Crystal record: K2TlBiI4Br2 (P1)

K2TlBiI4Br2 was modelled from Na2TlBiI6 (R3) by replacing 33.3% of the I by Br in an ordered pattern, then replacing Na by K.

We optimised the atoms and lattice with plane-wave r2SCAN in our DFT code. We then ran the hybrid HSE06 (our DFT code) on the result.

Computing times, on virtual CPUs of a shared AMD EPYC server
Method | k-points | One run
r2SCAN (our DFT code) | 4×4×4 | 1.9 min on 2 CPUs
HSE06 (our DFT code) | 2×2×2 | 69 s on 1 CPU
DD-PBE0 (our DFT code) | 2×2×2 | 81 s on 1 CPU
One run is the wall time to compute the 10-atom cell from scratch, at fixed geometry with those k-points, plus any analysis of its bands, orbitals and charges, which differs between methods. One run of DD-PBE0 (our DFT code) leaves out the run for its permittivity.

Spin-orbit coupling is left out of the properties listed below, though the crystal holds Bi, I and Tl. The formation energy's elemental references include the Br2 molecule and the I2 molecule.

Method | Band gap (eV) | Formation energy (eV/atom) | Volume per atom (Å³) | Mean static permittivity
r2SCAN | 2.42 | −1.261 | 44.93 | 12.9
HSE06 | 2.70 | n/a | n/a | n/a

In r2SCAN the gap is direct. Local-orbital PBEsol+D3(BJ) in the program SIESTA disagrees on the volume per atom, giving 39.75 Å³. Local-orbital rev-vdW-DF2 in the program CP2K has no result, as it failed a test of convergence.

At 0 K, r2SCAN finds no imaginary vibration at the zone centre, though the machine-learned potential MACE-MPA-0+D3(BJ) finds a vibration that is very soft or unstable.

The crystal is triclinic (P1). Its primitive cell in JSON:
{"lattice_angstrom": [[4.0901, 2.4326, 7.3456], [-4.1061, 2.5537, 7.3185], [0.0938, -4.9861, 7.3284]], "species": ["K", "K", "I", "I", "I", "I", "Br", "Br", "Tl", "Bi"], "fractional": [[0.0459, 0.003, 0.9986], [0.5207, 0.5515, 0.5108], [0.9781, 0.1835, 0.5662], [0.1986, 0.5388, 0.9797], [0.0857, 0.6865, 0.4406], [0.6857, 0.4301, 0.1062], [0.5921, 0.963, 0.2161], [0.427, 0.1309, 0.6619], [0.7765, 0.8409, 0.8332], [0.3299, 0.3121, 0.327]]}